Monoclinic TaNb3As2P2 from first principles

The starting structure is that of NbP (I4_1md), with 1/4 of the Nb replaced by Ta and 1/2 of the P replaced by As in one ordered arrangement.

Method
We optimised the atoms and lattice with plane-wave r2SCAN in VASP, keeping the symmetry. For comparison we relaxed it with the machine-learned potential SevenNet-l3i5.

Computing times, on virtual CPUs of a shared Intel Xeon server
Method | k-points | One run
r2SCAN (VASP) | 8×8×8 | not given
r2SCAN (GPAW) | 8×8×8 | 3.4 min on 8 CPUs
SCAN (VASP) | 8×8×8 | not given
SevenNet-l3i5 | n/a | under 1 s on 1 CPU
One run is the wall time to compute the 8-atom cell from scratch, at fixed geometry with those k-points, plus any analysis of its bands, orbitals and charges, which differs between methods.

The formation energy's elemental references include orthorhombic P. The density of states is a broadened average over interpolated bands, and can be 20% or more from the value at the Fermi level itself.

Structure
The crystal is monoclinic (C2). Its primitive cell in extended XYZ format, in Å:
8
Lattice="2.3992 -5.8019 0.0113 2.3992 5.8019 0.0113 0.0227 0 4.7985" pbc="T T T"
P 3.621 1.94 3.614
P 1.2 1.94 1.207
As 2.399 4.841 0.011
As 2.411 -0.961 2.411
Nb 1.22 2.851 3.604
Nb 3.601 2.851 1.218
Nb 2.399 0.056 0.011
Ta 2.411 -5.749 2.411

Stability
At 0 K, SevenNet-l3i5 finds no imaginary vibration in a supercell of 64 atoms.

Properties
Property | Method and value
Formation energy (eV/atom) | r2SCAN gives −0.911, SevenNet-l3i5 gives −0.820
Bulk modulus (GPa) | SevenNet-l3i5 gives 175
Density of states within 0.4 eV of E_F (states/eV per atom) | r2SCAN gives 0.22